Relaxed structures: HfTiC2

One point defect at a time was put into HfTiC2: C vacancy; Hf-on-Ti antisite; Hf vacancy. The perfect cell has 28 atoms. Its lattice was held, and the atoms relaxed.

A neutral C vacancy in HfTiC2 (R-3m), 28-atom cell, relaxed in r2SCAN (VASP):
{"group": "R3", "cell": {"a": 8.417, "c": 15.517}, "sites": [["C", "3a", 0, 0, 0.2461], ["C", "9b", 0.045, 0.2376, 0.9129], ["C", "9b", 0.0514, 0.2417, 0.4201], ["C", "9b", 0.1417, 0.7114, 0.2459], ["C", "9b", 0.1427, 0.7166, 0.754], ["Hf", "3a", 0, 0, 0.9975], ["Hf", "9b", 0.0486, 0.2451, 0.6645], ["Hf", "9b", 0.1424, 0.7118, 0.0009], ["Ti", "3a", 0, 0, 0.5013], ["Ti", "9b", 0.041, 0.2338, 0.1659], ["Ti", "9b", 0.1295, 0.7173, 0.5028]]}

A neutral Hf-on-Ti antisite in HfTiC2 (R-3m), 28-atom cell, relaxed in r2SCAN (VASP):
{"group": "R-3", "cell": {"a": 8.417, "c": 15.517}, "sites": [["C", "6c", 0, 0, 0.2459], ["C", "18f", 0.0474, 0.2375, 0.9128], ["C", "18f", 0.0489, 0.2426, 0.4191], ["Hf", "3a", 0, 0, 0], ["Hf", "3b", 0, 0, 0.5], ["Hf", "18f", 0.0486, 0.239, 0.6672], ["Ti", "18f", 0.0462, 0.2361, 0.1666]]}

A neutral Hf-on-Ti antisite in HfTiC2 (R-3m), 28-atom cell, relaxed in PBE (Quantum ESPRESSO):
{"group": "R-3", "cell": {"a": 8.437, "c": 15.542}, "sites": [["C", "6c", 0, 0, 0.2545], ["C", "18f", 0.0474, 0.8099, 0.4124], ["C", "18f", 0.049, 0.8059, 0.9194], ["Hf", "3a", 0, 0, 0], ["Hf", "3b", 0, 0, 0.5], ["Hf", "18f", 0.0488, 0.8098, 0.1671], ["Ti", "18f", 0.0461, 0.8101, 0.6666]]}

A neutral Hf vacancy in HfTiC2 (R-3m), 28-atom cell, relaxed in r2SCAN (VASP):
{"group": "R-3", "cell": {"a": 8.417, "c": 15.517}, "sites": [["C", "6c", 0, 0, 0.2443], ["C", "18f", 0.0437, 0.2362, 0.4195], ["C", "18f", 0.0503, 0.2461, 0.9091], ["Hf", "18f", 0.0507, 0.2435, 0.6663], ["Ti", "3b", 0, 0, 0.5], ["Ti", "18f", 0.0485, 0.2334, 0.1644]]}
